Relaxed structures: SrPd2As2

Films of SrPd2As2 with (100) faces were cut to different thicknesses. Each has the bulk's composition, and bare surfaces. Indices refer to the conventional cell of the ordered crystal (P4/nmm). The in-plane lattice was held at the bulk's, and all atoms relaxed.

The (100) surface of SrPd2As2 (P4/nmm), 4.4 Å film, relaxed in PBEsol (VASP):
10
Lattice="10.0964 0 0 0 4.3899 0 0 0 15.1946" pbc="T T F"
As 5.148 2.195 6.255
Sr 2.688 0 6.519
As 8.707 0 6.489
Pd 6.18 0 6.735
Pd 9.812 2.195 6.861
Pd 0.285 0 8.334
Pd 3.916 2.195 8.46
As 1.389 2.195 8.706
Sr 7.408 2.195 8.676
As 4.948 0 8.94

The (100) surface of SrPd2As2 (P4/nmm), 6.6 Å film, relaxed in PBEsol (VASP):
15
Lattice="10.0964 0 0 0 4.3899 0 0 0 17.3893" pbc="T T F"
As 4.994 2.195 6.279
Sr 2.626 0 6.519
Pd 6.236 0 6.513
As 8.799 0 6.539
Pd 9.941 2.195 6.857
Pd 0.046 0 8.695
As 5.091 0 8.695
As 1.453 2.195 8.695
Pd 4.016 2.195 8.695
Sr 7.438 2.195 8.695
Pd 9.941 2.195 10.532
As 8.799 0 10.85
Sr 2.626 0 10.871
Pd 6.236 0 10.876
As 4.994 2.195 11.11

The (100) surface of SrPd2As2 (P4/nmm), 8.8 Å film, relaxed in PBEsol (VASP):
20
Lattice="10.0964 0 0 0 4.3899 0 0 0 19.5839" pbc="T T F"
As 5.087 2.195 6.302
As 8.815 0 6.487
Sr 2.557 0 6.559
Pd 6.287 0 6.579
Pd 9.956 2.195 6.87
Pd 3.867 2.195 8.557
Pd 0.022 0 8.658
As 5.049 0 8.694
Sr 7.501 2.195 8.685
As 1.372 2.195 8.795
As 8.725 0 10.789
Sr 2.596 0 10.898
As 5.047 2.195 10.89
Pd 10.075 2.195 10.926
Pd 6.229 0 11.027
Pd 0.14 0 12.714
Pd 3.81 2.195 13.005
Sr 7.539 2.195 13.025
As 1.281 2.195 13.097
As 5.009 0 13.282
